Relaxed structures: TiCu2Al

In TiCu2Al, every Cu atom was replaced by Ag or Pt. Each began in the structure of TiCu2Al, and the atoms and the lattice relaxed within its symmetry.

TiCu2Al (P4mm), relaxed in PBEsol (our DFT code):
{"group": "P4mm", "cell": {"a": 2.919, "c": 6.289}, "sites": [["Al", "1b", 0.5, 0.5, 0.6534], ["Cu", "1a", 0, 0, 0.885], ["Cu", "1b", 0.5, 0.5, 0.102], ["Ti", "1a", 0, 0, 0.3596]]}

TiCu2Al (P4mm), relaxed in WC (GPAW):
{"group": "P4mm", "cell": {"a": 2.91, "c": 6.385}, "sites": [["Al", "1b", 0.5, 0.5, 0.6524], ["Cu", "1a", 0, 0, 0.8844], ["Cu", "1b", 0.5, 0.5, 0.1028], ["Ti", "1a", 0, 0, 0.3604]]}

TiAg2Al (P4mm), relaxed in WC (GPAW):
{"group": "P4mm", "cell": {"a": 2.878, "c": 7.834}, "sites": [["Ag", "1a", 0, 0, 0.8623], ["Ag", "1b", 0.5, 0.5, 0.128], ["Al", "1b", 0.5, 0.5, 0.623], ["Ti", "1a", 0, 0, 0.3867]]}

TiAg2Al (P4mm), relaxed in r2SCAN (our DFT code):
{"group": "P4mm", "cell": {"a": 2.884, "c": 7.958}, "sites": [["Ag", "1a", 0, 0, 0.8608], ["Ag", "1b", 0.5, 0.5, 0.1277], ["Al", "1b", 0.5, 0.5, 0.6224], ["Ti", "1a", 0, 0, 0.389]]}

TiAg2Al (P4mm), relaxed in LDA (SIESTA):
{"group": "P4mm", "cell": {"a": 2.854, "c": 7.719}, "sites": [["Ag", "1a", 0, 0, 0.8635], ["Ag", "1b", 0.5, 0.5, 0.128], ["Al", "1b", 0.5, 0.5, 0.6231], ["Ti", "1a", 0, 0, 0.3854]]}

TiPt2Al (P4mm), unstable to distortion according to a learned potential, relaxed in WC (GPAW):
{"group": "P4mm", "cell": {"a": 3.399, "c": 5.384}, "sites": [["Al", "1b", 0.5, 0.5, 0.6626], ["Pt", "1a", 0, 0, 0.8316], ["Pt", "1b", 0.5, 0.5, 0.162], ["Ti", "1a", 0, 0, 0.3438]]}

TiPt2Al (P4mm), unstable to distortion according to a learned potential, relaxed in r2SCAN (our DFT code):
{"group": "P4mm", "cell": {"a": 3.417, "c": 5.386}, "sites": [["Al", "1b", 0.5, 0.5, 0.6662], ["Pt", "1a", 0, 0, 0.8268], ["Pt", "1b", 0.5, 0.5, 0.1644], ["Ti", "1a", 0, 0, 0.3426]]}

TiPt2Al (P4mm), unstable to distortion according to a learned potential, relaxed in LDA (SIESTA):
{"group": "P4mm", "cell": {"a": 3.367, "c": 5.341}, "sites": [["Al", "1b", 0.5, 0.5, 0.6626], ["Pt", "1a", 0, 0, 0.8329], ["Pt", "1b", 0.5, 0.5, 0.161], ["Ti", "1a", 0, 0, 0.3436]]}

TiAg2Al (P4mm), held on the lattice of TiCu2Al, relaxed in PBEsol (our DFT code):
{"group": "P4mm", "cell": {"a": 2.918, "c": 6.291}, "sites": [["Ag", "1a", 0, 0, 0.8611], ["Ag", "1b", 0.5, 0.5, 0.129], ["Al", "1b", 0.5, 0.5, 0.6271], ["Ti", "1a", 0, 0, 0.3828]]}

TiAg2Al (P4mm), held on the lattice of TiCu2Al, relaxed in WC (GPAW):
{"group": "P4mm", "cell": {"a": 2.91, "c": 6.385}, "sites": [["Ag", "1a", 0, 0, 0.8609], ["Ag", "1b", 0.5, 0.5, 0.1288], ["Al", "1b", 0.5, 0.5, 0.6269], ["Ti", "1a", 0, 0, 0.3834]]}

TiAg2Al (P4mm), held on the lattice of TiCu2Al, relaxed in r2SCAN (our DFT code):
{"group": "P4mm", "cell": {"a": 2.914, "c": 6.393}, "sites": [["Ag", "1a", 0, 0, 0.8606], ["Ag", "1b", 0.5, 0.5, 0.128], ["Al", "1b", 0.5, 0.5, 0.6273], ["Ti", "1a", 0, 0, 0.3841]]}

TiAg2Al (P4mm), held on the lattice of TiCu2Al, relaxed in LDA (SIESTA):
{"group": "P4mm", "cell": {"a": 2.861, "c": 6.347}, "sites": [["Ag", "1a", 0, 0, 0.86], ["Ag", "1b", 0.5, 0.5, 0.1294], ["Al", "1b", 0.5, 0.5, 0.6259], ["Ti", "1a", 0, 0, 0.3847]]}
